Relaxed structures: BS

The crystal structure of BS was changed from R3m to rocksalt, C2/m or P-3m1. The composition was held, and the atoms and the lattice relaxed within each structure's symmetry.

BS (R3m), relaxed in r2SCAN+rVV10 (VASP):
{"group": "R3m", "cell": {"a": 3.034, "c": 20.624}, "sites": [["B", "3a", 0, 0, 0.0018], ["B", "3a", 0, 0, 0.9182], ["S", "3a", 0, 0, 0.5439], ["S", "3a", 0, 0, 0.7094]]}

BS (R3m), relaxed in rev-vdW-DF2 (Quantum ESPRESSO):
{"group": "R3m", "cell": {"a": 3.041, "c": 20.502}, "sites": [["B", "3a", 0, 0, 0.071], ["B", "3a", 0, 0, 0.9869], ["S", "3a", 0, 0, 0.2785], ["S", "3a", 0, 0, 0.446]]}

BS (R3m), relaxed in LDA (GPAW):
{"group": "R3m", "cell": {"a": 2.998, "c": 20.324}, "sites": [["B", "3a", 0, 0, 0.071], ["B", "3a", 0, 0, 0.9868], ["S", "3a", 0, 0, 0.2788], ["S", "3a", 0, 0, 0.4457]]}

BS (Fm-3m), unstable to distortion according to a learned potential, relaxed in r2SCAN+rVV10 (VASP):
{"group": "Fm-3m", "cell": {"a": 4.392}, "sites": [["B", "4a", 0, 0, 0], ["S", "4b", 0, 0, 0.5]]}

BS (Fm-3m), unstable to distortion according to a learned potential, relaxed in rev-vdW-DF2 (Quantum ESPRESSO):
{"group": "Fm-3m", "cell": {"a": 4.404}, "sites": [["B", "4a", 0, 0, 0], ["S", "4b", 0, 0, 0.5]]}

BS (Fm-3m), unstable to distortion according to a learned potential, relaxed in LDA (GPAW):
{"group": "Fm-3m", "cell": {"a": 4.327}, "sites": [["B", "4a", 0, 0, 0], ["S", "4b", 0, 0, 0.5]]}

BS (R-3m), relaxed in LDA (GPAW):
{"group": "R-3m", "cell": {"a": 3.012, "c": 20.032}, "sites": [["B", "6c", 0, 0, 0.0421], ["S", "6c", 0, 0, 0.2498]]}

BS (P-3m1), relaxed in r2SCAN+rVV10 (VASP):
{"group": "P-3m1", "cell": {"a": 3.049, "c": 6.883}, "sites": [["B", "2c", 0, 0, 0.1234], ["S", "2d", "1/3", "2/3", 0.2445]]}
